Orthorhombic Mn2In from first principles

This crystal was derived from Ti2In (Cmcm) by replacing Ti by Mn.

PBEsol: plane-wave DFT, gave the structure
HSE06: hybrid DFT, relaxed for itself
r2SCAN: meta-GGA DFT, relaxed for itself

Computing times, on virtual CPUs of a shared AMD EPYC server
Method | k-points | One run
PBEsol | 12×8×12 | 1.9 min on 1 CPU
r2SCAN | 12×8×12 | 1.8 min on 2 CPUs
HSE06 | 10×7×10 | 61 s on 16 CPUs
One run is the wall time to compute the 6-atom cell from scratch, at fixed geometry with those k-points, plus any analysis of its bands, orbitals and charges, which differs between methods.

The formation energy's elemental references include antiferromagnetic fcc Mn. HSE06 tends to make a metal's bands too wide and its moments too large, so a GGA is often nearer to measurement. The density of states is a broadened average over interpolated bands, and can be 20% or more from the value at the Fermi level itself. Bulk Mn2In was computed with parallel spins. At its relaxed geometry under PBEsol, the lower of two antiparallel starts ends about 40 meV per magnetic atom lower, so the moment, gap and stability given are not the ground state's.

The crystal is orthorhombic (Cmcm). Its primitive cell in extended XYZ format, in Å:
6
Lattice="2.9215 0 0 0 0 4.5352 1.4607 -6.8372 0" pbc="T T T"
Mn 1.461 -5.846 3.401
Mn 2.921 -0.992 1.134
Mn 2.921 -3.676 3.401
Mn 1.461 -3.161 1.134
In 1.461 -1.395 3.401
In 2.921 -5.442 1.134

Property | Method and value
Formation energy (eV/atom) | PBEsol gives 0.354
Spin moment per atom (μB) | PBEsol gives 1.95, HSE06 gives 2.79, r2SCAN gives 2.51
Volume per atom (Å³) | PBEsol gives 15.10
Density of states at E_F (states/eV per atom) | PBEsol gives 0.81, HSE06 gives 0.33, r2SCAN gives 0.59

It has no band gap in PBEsol, and the states at the Fermi level are mainly Mn d. It has none in HSE06 either. The machine-learned potential MACE-MPA-0 has no result, as it relaxes the crystal to another structure.

At 0 K, r2SCAN finds no imaginary vibration at the zone centre. In PBEsol it is unstable against its elements.